Relaxed structures: SnGeS4

In SnGeS4, a fraction x of the S atoms was replaced by Te. Every composition used one cell of 6 atoms with 4 of these sites, and the atoms and the lattice relaxed.

SnGeS4 (I-4), relaxed in LDA (VASP) (doubtful: it relaxed to a cell whose proportions differ from the given one's by over 8%):
{"group": "I-4", "cell": {"a": 5.411, "c": 9.762}, "sites": [["Ge", "2a", 0, 0, 0], ["S", "8g", 0.2253, 0.2649, 0.8782], ["Sn", "2c", 0, 0.5, 0.25]]}

SnGeS4 (I-4), relaxed in MS1 (VASP):
{"group": "I-4", "cell": {"a": 5.949, "c": 9.308}, "sites": [["Ge", "2a", 0, 0, 0], ["S", "8g", 0.2265, 0.7723, 0.1211], ["Sn", "2c", 0, 0.5, 0.25]]}

SnGeS4 (I-4), relaxed in HSE06 (VASP):
{"group": "I-4", "cell": {"a": 5.872, "c": 9.378}, "sites": [["Ge", "2a", 0, 0, 0], ["S", "8g", 0.2289, 0.2291, 0.8787], ["Sn", "2c", 0, 0.5, 0.25]]}

SnGeS4 (I-4), relaxed in PBEsol+D3 (SIESTA) (doubtful: it relaxed to a cell whose proportions differ from the given one's by over 8%):
{"group": "I-4", "cell": {"a": 5.327, "c": 9.996}, "sites": [["Ge", "2a", 0, 0, 0], ["S", "8g", 0.2248, 0.7253, 0.6217], ["Sn", "2c", 0, 0.5, 0.25]]}

SnGeTeS3 (P1), relaxed in r2SCAN (VASP):
6
Lattice="5.8973 0.0343 0.0072 0.0342 6.2348 0.24 -2.9261 3.2959 4.9842" pbc="T T T"
Ge 5.849 0.071 0.039
S 1.294 1.393 1.199
S 4.527 4.943 1.399
Sn 2.961 6.31 2.673
S 1.571 4.729 3.885
Te -1.309 8.068 3.953

SnGeTeS3 (P1), relaxed in MS1 (VASP):
6
Lattice="5.9871 0.0412 -0.0093 0.0405 6.3622 0.2468 -2.9816 3.3654 4.9989" pbc="T T T"
Ge 5.929 0.085 0.025
S 1.304 1.373 1.204
S 4.591 5.1 1.376
Sn 3.022 6.452 2.678
S 1.64 4.826 3.865
Te -1.377 8.228 3.994

SnGeTeS3 (P1), relaxed in HSE06 (VASP):
6
Lattice="5.9413 0.0211 0.0087 0.0201 6.3006 0.2498 -2.9541 3.3458 4.9751" pbc="T T T"
Ge 5.897 0.056 0.039
S 1.303 1.368 1.205
S 4.531 5.024 1.399
Sn 2.974 6.379 2.676
S 1.615 4.782 3.883
Te -1.37 8.162 3.956

SnGeTeS3 (P1), relaxed in PBEsol+D3 (SIESTA) (doubtful: it relaxed to a cell whose proportions differ from the given one's by over 8%):
6
Lattice="5.4208 0.0417 0.0316 0.0437 5.6292 0.192 -2.6647 2.9204 5.2842" pbc="T T T"
Ge 5.406 5.689 0.265
S 1.187 1.445 1.301
S 4.201 4.186 1.445
Sn 2.742 5.63 2.793
Te -0.953 7.32 4.036
S 1.246 4.296 4.209

SnGeTe2S2 (C2), relaxed in LDA (VASP):
{"group": "C2", "cell": {"a": 8.201, "b": 10.196, "c": 5.664, "beta": 132.05}, "sites": [["Ge", "2a", 0, 0.9923, 0], ["S", "4c", 0.2319, 0.8776, 0.4535], ["Sn", "2b", 0, 0.7522, 0.5], ["Te", "4c", 0.2292, 0.1252, 0.9245]]}

SnGeTe2S2 (C2), relaxed in r2SCAN (VASP):
{"group": "C2", "cell": {"a": 8.749, "b": 10.122, "c": 5.951, "beta": 131.81}, "sites": [["Ge", "2a", 0, 0.9922, 0], ["S", "4c", 0.2068, 0.8791, 0.4335], ["Sn", "2b", 0, 0.753, 0.5], ["Te", "4c", 0.232, 0.1233, 0.9564]]}

SnGeTe2S2 (C2), relaxed in MS1 (VASP):
{"group": "C2", "cell": {"a": 8.926, "b": 10.155, "c": 5.983, "beta": 131.57}, "sites": [["Ge", "2a", 0, 0.9932, 0], ["S", "4c", 0.1991, 0.8791, 0.427], ["Sn", "2b", 0, 0.7517, 0.5], ["Te", "4c", 0.2302, 0.1235, 0.9605]]}

SnGeTe2S2 (C2), relaxed in HSE06 (VASP):
{"group": "C2", "cell": {"a": 8.825, "b": 10.113, "c": 5.959, "beta": 131.79}, "sites": [["Ge", "2a", 0, 0.9925, 0], ["S", "4c", 0.202, 0.879, 0.4306], ["Sn", "2b", 0, 0.753, 0.5], ["Te", "4c", 0.2315, 0.1233, 0.9606]]}

SnGeTe2S2 (C2), relaxed in PBEsol+D3 (SIESTA):
{"group": "C2", "cell": {"a": 8.147, "b": 10.308, "c": 5.681, "beta": 132.26}, "sites": [["Ge", "2a", 0, 0.9911, 0], ["S", "4c", 0.2409, 0.8776, 0.4611], ["Sn", "2b", 0, 0.7531, 0.5], ["Te", "4c", 0.23, 0.1253, 0.9207]]}

SnGeTe3S (P1), relaxed in PBEsol+D3 (SIESTA):
6
Lattice="5.8442 -0.1248 -0.0488 -0.1137 5.5161 -0.1912 -3.0136 2.6961 5.6164" pbc="T T T"
Ge 0.012 5.381 -0.186
Te 4.15 3.512 0.826
Te 1.112 1.688 1.713
Sn 3.037 5.511 2.561
Te 1.26 3.936 4.139
S -1.46 7.054 4.137

SnGeTe4 (I-4), relaxed in LDA (VASP):
{"group": "I-4", "cell": {"a": 5.831, "c": 11.464}, "sites": [["Ge", "2a", 0, 0, 0], ["Sn", "2c", 0, 0.5, 0.25], ["Te", "8g", 0.1985, 0.719, 0.6262]]}

SnGeTe4 (I-4), relaxed in r2SCAN (VASP) (doubtful: it relaxed to a cell whose proportions differ from the given one's by over 8%):
{"group": "I-4", "cell": {"a": 6.475, "c": 10.898}, "sites": [["Ge", "2a", 0, 0, 0], ["Sn", "2c", 0, 0.5, 0.25], ["Te", "8g", 0.2298, 0.2556, 0.8775]]}

SnGeTe4 (I-4), relaxed in PBEsol+D3 (SIESTA):
{"group": "I-4", "cell": {"a": 5.85, "c": 11.473}, "sites": [["Ge", "2a", 0, 0, 0], ["Sn", "2c", 0, 0.5, 0.25], ["Te", "8g", 0.1926, 0.7232, 0.625]]}
